Relaxed structures: Ag2ZnSiS4

In Ag2ZnSiS4, a fraction x of the S atoms was replaced by Se. Every composition used one cell of 16 atoms with 8 of these sites, and the atoms and the lattice relaxed.

Ag2ZnSiS4 (Pmn21), relaxed in mBEEF (VASP):
{"group": "Pmn2_1", "cell": {"a": 7.421, "b": 7.058, "c": 6.474}, "sites": [["Ag", "4b", 0.2426, 0.8329, 0.0007], ["S", "2a", 0, 0.348, 0.6895], ["S", "2a", 0, 0.6097, 0.1537], ["S", "4b", 0.2346, 0.1831, 0.1107], ["Si", "2a", 0, 0.3381, 0.0169], ["Zn", "2a", 0, 0.6403, 0.5225]]}

Ag4Zn2Si2Se3S5 (P1), relaxed in r2SCAN (our DFT code):
16
Lattice="7.5096 -0.0088 0.0117 -0.0082 7.1631 0.0547 0.0102 0.0508 6.5423" pbc="T T T"
Si 7.466 2.383 0.097
Ag 5.505 6.048 0.127
Zn 3.785 2.585 0.154
S 5.704 1.323 0.739
Se 1.811 1.217 0.785
Se 7.487 4.45 1.017
S 3.749 4.605 1.285
Ag 5.541 1.368 3.252
Ag 1.973 1.201 3.418
Si 3.724 4.741 3.414
Zn 0.046 4.572 3.473
S 1.98 5.848 4.008
Se 5.566 5.957 4.055
S 3.748 2.824 4.339
S 0.005 2.492 4.492
Ag 1.983 5.939 6.506

Ag4Zn2Si2Se3S5 (P1), relaxed in PBEsol (our DFT code):
16
Lattice="7.487 -0.0077 0.0123 -0.0073 7.024 0.0455 0.0108 0.0417 6.4906" pbc="T T T"
Si 7.445 2.33 0.101
Zn 3.776 2.52 0.141
Ag 5.481 5.914 0.112
Se 1.816 1.165 0.791
S 5.678 1.272 0.755
Se 7.457 4.408 1.008
S 3.738 4.537 1.246
Ag 5.545 1.371 3.215
Ag 1.949 1.192 3.376
Si 3.716 4.652 3.384
Zn 0.052 4.493 3.45
S 1.97 5.761 3.994
Se 5.558 5.868 4.034
S 3.734 2.717 4.288
S 0.007 2.412 4.433
Ag 1.98 5.778 6.443

Ag2ZnSiSe2S2 (Pc), relaxed in PBEsol (our DFT code):
{"group": "Pc", "cell": {"a": 6.545, "b": 7.071, "c": 9.95, "beta": 130.97}, "sites": [["Ag", "2a", 0.2475, 0.1839, 0.2608], ["Ag", "2a", 0.748, 0.1579, 0.7369], ["S", "2a", 0.6851, 0.3479, 0.5001], ["S", "2a", 0.8731, 0.1821, 0.2615], ["Se", "2a", 0.15, 0.3718, 0.9974], ["Se", "2a", 0.3595, 0.1665, 0.742], ["Si", "2a", 0.0077, 0.3346, 0.4955], ["Zn", "2a", 0.5343, 0.3607, 0.0059]]}

Ag2ZnSiSe3S (Pmn21), relaxed in PBEsol (our DFT code):
{"group": "Pmn2_1", "cell": {"a": 7.685, "b": 7.146, "c": 6.59}, "sites": [["Ag", "4b", 0.2395, 0.1818, 0.5034], ["S", "2a", 0, 0.3488, 0.6834], ["Se", "2a", 0, 0.6261, 0.1519], ["Se", "4b", 0.2421, 0.1714, 0.1139], ["Si", "2a", 0, 0.3363, 0.0093], ["Zn", "2a", 0, 0.6367, 0.526]]}

Ag2ZnSiSe4 (Pmn21), relaxed in PBEsol (our DFT code):
{"group": "Pmn2_1", "cell": {"a": 7.737, "b": 7.214, "c": 6.72}, "sites": [["Ag", "4b", 0.2414, 0.8232, 0.9972], ["Se", "2a", 0, 0.3403, 0.6771], ["Se", "2a", 0, 0.6221, 0.1579], ["Se", "4b", 0.2417, 0.1696, 0.116], ["Si", "2a", 0, 0.3347, 0.0185], ["Zn", "2a", 0, 0.6434, 0.5254]]}

Ag2ZnSiSe4 (Pmn21), relaxed in mBEEF (VASP):
{"group": "Pmn2_1", "cell": {"a": 7.837, "b": 7.373, "c": 6.798}, "sites": [["Ag", "4b", 0.2393, 0.8239, 0.9946], ["Se", "2a", 0, 0.3393, 0.6825], ["Se", "2a", 0, 0.6153, 0.158], ["Se", "4b", 0.238, 0.1757, 0.1115], ["Si", "2a", 0, 0.3369, 0.0182], ["Zn", "2a", 0, 0.6379, 0.5342]]}
